Li8AgAuBr6 (Immm)

This crystal was derived from Cs4AuBr3 (Cmmm) by replacing 50% of the Au by Ag in an ordered pattern, then replacing Cs by Li.

HSE06: hybrid DFT (VASP), gave the structure
r2SCAN: meta-GGA DFT (VASP), relaxed for itself
PET-OMAD-S: machine-learned potential, relaxed for itself
PBEsol: plane-wave DFT (GPAW), relaxed for itself

Computing times, on virtual CPUs of a shared Intel Xeon server
Method | k-points | One run
HSE06 (VASP) | 2×2×2 | not given
PBEsol (GPAW) | 5×5×5 | 4 min on 2 CPUs
r2SCAN (VASP) | 5×5×5 | not given
PET-OMAD-S | n/a | under 1 s on 1 CPU
One run is the wall time to compute the 16-atom cell from scratch, at fixed geometry with those k-points, plus any analysis of its bands, orbitals and charges, which differs between methods. Semilocal runs correct the energies, forces and stresses of HSE06 (VASP) for a coarse k-mesh, and a single run's time leaves them out.

The formation energy's elemental references include the Br2 molecule. The HSE06 k-mesh is coarse, which can put its gap about 0.05 eV off.

data_Li8AgAuBr6
_symmetry_space_group_name_H-M 'Immm'
_symmetry_Int_Tables_number 71
_cell_length_a 7.646
_cell_length_b 7.791
_cell_length_c 11.079
_cell_angle_alpha 90
_cell_angle_beta 90
_cell_angle_gamma 90
loop_
_atom_site_label
_atom_site_fract_x
_atom_site_fract_y
_atom_site_fract_z
Br1 0 0 0
Br2 0.5 0 0
Br3 0.25 0.25 0.25
Li1 0.253 0.2416 0
Li2 0.5 0 0.2456
Li3 0 0 0.2484
Ag1 0 0.5 0
Au1 0 0 0.5

Band gap (eV): HSE06 gives 1.24, r2SCAN gives 1.16, PBEsol gives 0.85
Formation energy (eV/atom): HSE06 gives −1.244, r2SCAN gives −1.353, PET-OMAD-S gives −1.181, PBEsol gives −1.209
Volume per atom (Å³): HSE06 gives 20.62, r2SCAN gives 20.30, PET-OMAD-S gives 19.73, PBEsol gives 19.90
Bulk modulus (GPa): PET-OMAD-S gives 27
Harmonic-mean electron mass (m_e): r2SCAN gives 0.208, PBEsol gives 0.176
Harmonic-mean hole mass (m_e): r2SCAN gives 0.37, PBEsol gives 0.32

In HSE06 the gap is nearly direct; the conduction edge is mainly Au p and Ag p.

At 0 K, PET-OMAD-S finds it unstable, with imaginary vibration at the zone centre (down to 52i cm⁻¹).